Relaxed structures: SnGe3Si10

One point defect at a time was put into SnGe3Si10: Si vacancy (site 4 of 10); Sn-on-Si antisite (site 9 of 10); Ge vacancy (site 1 of 3). The perfect cell has 42 atoms. Its lattice was held, and the atoms relaxed.

A neutral Si vacancy (site 4 of 10) in SnGe3Si10 (R3m), 42-atom cell, relaxed in r2SCAN:
41
Lattice="5.8935 -3.4026 0 5.8935 3.4026 0 -1.9645 1.1342 22.5653" pbc="T T T"
Si 3.927 -2.267 0.799
Si 1.965 1.132 0.795
Si 5.896 1.135 0.795
Si 1.964 -1.134 1.576
Si 5.894 -1.134 1.556
Si 3.929 2.268 1.556
Si 5.894 -1.134 3.928
Si 3.929 2.268 3.928
Si 1.964 -1.134 3.961
Si -0.013 0.007 4.707
Si 3.942 0.007 4.707
Si 7.858 -0.015 4.707
Si -0.011 0.006 7.086
Si 3.94 0.006 7.085
Si 7.858 -0.013 7.085
Si 3.896 -2.25 7.857
Si 1.965 1.096 7.857
Si 5.926 1.153 7.857
Ge 3.443 -1.988 10.276
Ge 1.966 0.576 10.276
Ge 6.378 1.412 10.276
Sn 5.893 -1.136 11.154
Sn 3.93 2.269 11.154
Sn 1.963 -1.134 13.384
Si 5.893 -1.134 13.773
Si 3.929 2.269 13.773
Ge 7.857 -0.083 14.57
Ge -0.073 0.042 14.571
Ge 4.001 0.042 14.57
Si 0.004 -0.002 16.993
Si 3.925 -0.002 16.991
Si 7.858 0.004 16.991
Si 3.929 -2.268 17.753
Si 1.965 1.135 17.753
Si 5.893 1.133 17.753
Si 3.927 -2.267 20.124
Si 1.965 1.134 20.124
Si 5.894 1.134 20.124
Ge 1.963 -1.133 20.942
Ge 5.893 -1.136 20.938
Ge 3.931 2.269 20.938

A neutral Si vacancy (site 4 of 10) in SnGe3Si10 (R3m), 42-atom cell, relaxed in PBEsol:
41
Lattice="5.8761 -3.3926 0 5.8761 3.3926 0 -1.9587 1.1309 22.5427" pbc="T T T"
Si 3.915 -2.26 0.803
Si 1.959 1.127 0.801
Si 5.879 1.132 0.801
Si 1.959 -1.131 1.585
Si 5.877 -1.131 1.561
Si 3.918 2.261 1.561
Si 5.876 -1.131 3.931
Si 3.918 2.261 3.931
Si 1.959 -1.131 3.97
Si -0.014 0.008 4.712
Si 3.932 0.008 4.712
Si 7.835 -0.016 4.712
Si -0.01 0.006 7.09
Si 3.928 0.006 7.089
Si 7.835 -0.012 7.089
Si 3.887 -2.244 7.862
Si 1.959 1.096 7.862
Si 5.906 1.148 7.862
Ge 3.394 -1.96 10.277
Ge 1.96 0.529 10.278
Ge 6.398 1.431 10.278
Sn 5.876 -1.132 11.142
Sn 3.918 2.263 11.142
Sn 1.957 -1.13 13.241
Si 5.875 -1.131 13.756
Si 3.917 2.262 13.756
Ge -0.04 0.023 14.547
Ge 3.956 0.023 14.544
Ge 7.834 -0.045 14.544
Si 0.006 -0.003 16.969
Si 3.911 -0.003 16.966
Si 7.835 0.007 16.966
Si 3.919 -2.263 17.731
Si 1.959 1.134 17.731
Si 5.874 1.129 17.731
Si 3.916 -2.261 20.1
Si 1.96 1.131 20.1
Si 5.877 1.13 20.1
Ge 1.957 -1.13 20.923
Ge 5.876 -1.133 20.921
Ge 3.92 2.263 20.921

A neutral Sn-on-Si antisite (site 9 of 10) in SnGe3Si10 (R3m), 42-atom cell, relaxed in r2SCAN:
42
Lattice="5.8935 -3.4026 0 5.8935 3.4026 0 -1.9645 1.1342 22.5653" pbc="T T T"
Si 3.929 -2.268 0.853
Si 1.964 1.134 0.853
Sn 5.894 1.134 0.851
Si 5.894 -1.289 1.665
Si 2.098 -1.057 1.665
Si 3.795 2.346 1.664
Si 5.894 -1.158 4.009
Si 1.985 -1.123 4.009
Si 3.909 2.28 4.008
Si 3.939 0.006 4.753
Si 7.848 0.006 4.753
Si 5.893 3.391 4.753
Si 3.938 0.005 7.105
Si 7.85 0.005 7.105
Si 5.893 3.392 7.105
Si 3.929 -2.268 7.834
Si 1.964 1.134 7.834
Si 5.894 1.134 7.86
Ge 3.929 -2.266 10.206
Ge 1.962 1.133 10.206
Ge 5.895 1.133 10.227
Sn 1.968 -1.131 11.319
Sn 5.893 -1.139 11.319
Sn 3.924 2.271 11.308
Si 1.966 -1.134 13.892
Si 5.894 -1.136 13.892
Si 3.928 2.269 13.878
Ge 3.93 0.006 14.677
Ge 7.862 -0.002 14.677
Ge 5.889 3.399 14.677
Si 3.929 0.009 17.076
Si 7.865 -0.004 17.076
Si 5.886 3.398 17.076
Si 3.929 -2.252 17.815
Si 1.951 1.126 17.815
Si 5.907 1.126 17.817
Si 3.929 -2.247 20.161
Si 1.946 1.124 20.161
Si 5.912 1.124 20.161
Ge 3.929 2.268 20.834
Ge 1.965 -1.134 21
Ge 5.893 -1.134 21

A neutral Sn-on-Si antisite (site 9 of 10) in SnGe3Si10 (R3m), 42-atom cell, relaxed in PBEsol:
42
Lattice="5.8761 -3.3926 0 5.8761 3.3926 0 -1.9587 1.1309 22.5427" pbc="T T T"
Si 3.918 -2.262 0.852
Si 1.959 1.131 0.852
Sn 5.876 1.131 0.852
Si 5.876 -1.287 1.665
Si 2.094 -1.053 1.665
Si 3.782 2.34 1.664
Si 5.876 -1.154 4.004
Si 1.979 -1.119 4.004
Si 3.897 2.273 4.003
Si 3.929 0.007 4.741
Si 7.824 0.006 4.741
Si 5.876 3.379 4.741
Si 3.927 0.006 7.088
Si 7.826 0.005 7.088
Si 5.875 3.381 7.088
Si 3.917 -2.26 7.81
Si 1.958 1.13 7.81
Si 5.877 1.13 7.842
Ge 3.918 -2.258 10.182
Ge 1.956 1.129 10.182
Ge 5.879 1.129 10.208
Sn 1.965 -1.128 11.319
Sn 5.876 -1.138 11.319
Sn 3.912 2.265 11.305
Si 1.96 -1.13 13.885
Si 5.876 -1.133 13.885
Si 3.915 2.263 13.867
Ge 3.918 0.007 14.67
Ge 7.839 -0.002 14.67
Ge 5.87 3.388 14.67
Si 3.918 0.011 17.067
Si 7.843 -0.005 17.067
Si 5.867 3.387 17.067
Si 3.917 -2.245 17.801
Si 1.944 1.122 17.801
Si 5.891 1.122 17.803
Si 3.917 -2.238 20.142
Si 1.939 1.119 20.142
Si 5.896 1.119 20.144
Ge 3.917 2.262 20.813
Ge 1.959 -1.131 20.983
Ge 5.876 -1.131 20.983

A neutral Ge vacancy (site 1 of 3) in SnGe3Si10 (R3m), 42-atom cell, relaxed in r2SCAN:
41
Lattice="5.8935 -3.4026 0 5.8935 3.4026 0 -1.9645 1.1342 22.5653" pbc="T T T"
Si 3.926 -1.833 0.457
Si 7.82 -2.023 0.793
Si 5.925 1.38 0.792
Si 9.819 -0.797 1.326
Si 1.992 -0.878 1.52
Si 5.86 -0.877 1.52
Si 3.926 2.49 3.762
Si 1.979 -0.971 3.881
Si 5.872 -0.97 3.88
Si -0.006 0.157 4.623
Si 3.925 0.2 4.61
Si 7.857 0.155 4.624
Si -0.005 0.093 7.004
Si 3.925 0.119 6.996
Si 7.857 0.09 7.005
Si 3.925 -2.172 7.761
Si 1.958 1.219 7.788
Si 5.894 1.221 7.778
Ge 3.923 -2.264 10.165
Ge 1.959 1.123 10.195
Ge 5.895 1.131 10.178
Sn 5.883 -1.148 11.346
Sn 3.93 2.261 11.337
Sn 7.857 2.24 11.363
Si 5.882 -1.262 13.957
Si 3.933 2.142 13.951
Si 7.855 2.116 13.982
Ge 7.855 -0.182 14.803
Ge 3.915 -0.128 14.779
Ge 5.9 3.272 14.779
Si 3.909 -0.218 17.211
Si 5.907 3.183 17.211
Si 7.855 -0.288 17.251
Si 5.903 0.91 17.919
Si 9.807 0.911 17.918
Si 1.961 0.809 18.16
Si 6.114 1.004 20.247
Si 9.596 1.005 20.246
Si 1.961 0.716 20.683
Ge 5.809 -1.271 20.996
Ge 4.007 2.132 20.995

A neutral Ge vacancy (site 1 of 3) in SnGe3Si10 (R3m), 42-atom cell, relaxed in PBEsol:
41
Lattice="5.8761 -3.3926 0 5.8761 3.3926 0 -1.9587 1.1309 22.5427" pbc="T T T"
Si 3.913 -1.854 0.405
Si 7.799 -2.023 0.774
Si 5.905 1.37 0.772
Si 9.79 -0.799 1.298
Si 1.994 -0.887 1.492
Si 5.833 -0.886 1.49
Si 3.914 2.476 3.728
Si 1.976 -0.978 3.853
Si 5.851 -0.977 3.851
Si -0.006 0.147 4.594
Si 7.833 0.144 4.594
Si 3.913 0.198 4.58
Si -0.004 0.09 6.974
Si 3.913 0.119 6.964
Si 7.833 0.086 6.974
Si 3.913 -2.165 7.728
Si 1.952 1.213 7.763
Si 5.878 1.217 7.751
Ge 3.909 -2.254 10.138
Ge 1.952 1.118 10.174
Ge 5.881 1.13 10.156
Sn 3.919 2.259 11.344
Sn 5.864 -1.142 11.355
Sn 7.835 2.235 11.382
Si 5.864 -1.254 13.962
Si 3.922 2.141 13.955
Si 7.833 2.112 14
Ge 7.832 -0.179 14.82
Ge 3.907 -0.119 14.794
Ge 5.88 3.27 14.795
Si 3.904 -0.213 17.228
Si 5.885 3.178 17.228
Si 7.832 -0.289 17.267
Si 5.893 0.913 17.944
Si 9.772 0.914 17.943
Si 1.956 0.807 18.169
Si 6.178 1.056 20.276
Si 9.485 1.057 20.275
Si 1.955 0.661 20.671
Ge 5.794 -1.266 20.948
Ge 3.993 2.127 20.947
